ZnSnSbAs (P-4)

This crystal was modelled from ZnSnSb2 (I-42d) by making a 2 + 2 superlattice of Sb and As (001) planes.

VASP relaxed the cell in r2SCAN, with PBE PAW potentials (Zn, As, Sn_d, Sb), a 450 eV cutoff, Gaussian smearing of 0.1 eV. A copy was also relaxed with PBEsol (VASP) and the machine-learned potential PET-MAD-S 1.6.

Computing times, on virtual CPUs of a shared server
Method | k-points | One run
r2SCAN (VASP) | 4×4×2 | 2.8 min on 12 CPUs
PBEsol (VASP) | 4×4×2 | 3.7 min on 2 CPUs
PET-MAD-S 1.6 | n/a | under 1 s on 1 CPU
One run is the wall time to compute the 16-atom cell from scratch, at fixed geometry with those k-points, plus any analysis of its bands, orbitals and charges, which differs between methods.

data_ZnSnSbAs
_symmetry_space_group_name_H-M 'P-4'
_symmetry_Int_Tables_number 81
_cell_length_a 6.095
_cell_length_b 6.095
_cell_length_c 12.214
_cell_angle_alpha 90
_cell_angle_beta 90
_cell_angle_gamma 90
loop_
_atom_site_label
_atom_site_fract_x
_atom_site_fract_y
_atom_site_fract_z
Zn1 0 0 0
Zn2 0.5 0.5 0.5
Zn3 0 0.5 0.2738
Sn1 0.5 0.5 0
Sn2 0 0 0.5
Sn3 0.5 0 0.2631
As1 0.2532 0.2672 0.3841
Sb1 0.2175 0.7455 0.1338

At 0 K, PET-MAD-S 1.6 finds no imaginary vibration in a supercell of 64 atoms.

Method | Band gap (eV) | Formation energy (eV/atom) | Volume per atom (Å³) | Bulk modulus (GPa)
r2SCAN | 0.06 | −0.161 | 28.36 | n/a
PBEsol | 0.00 | −0.060 | 28.00 | n/a
PET-MAD-S 1.6 | n/a | −0.169 | 28.24 | 51

The r2SCAN gap is so narrow that the bands may be crossed or inverted.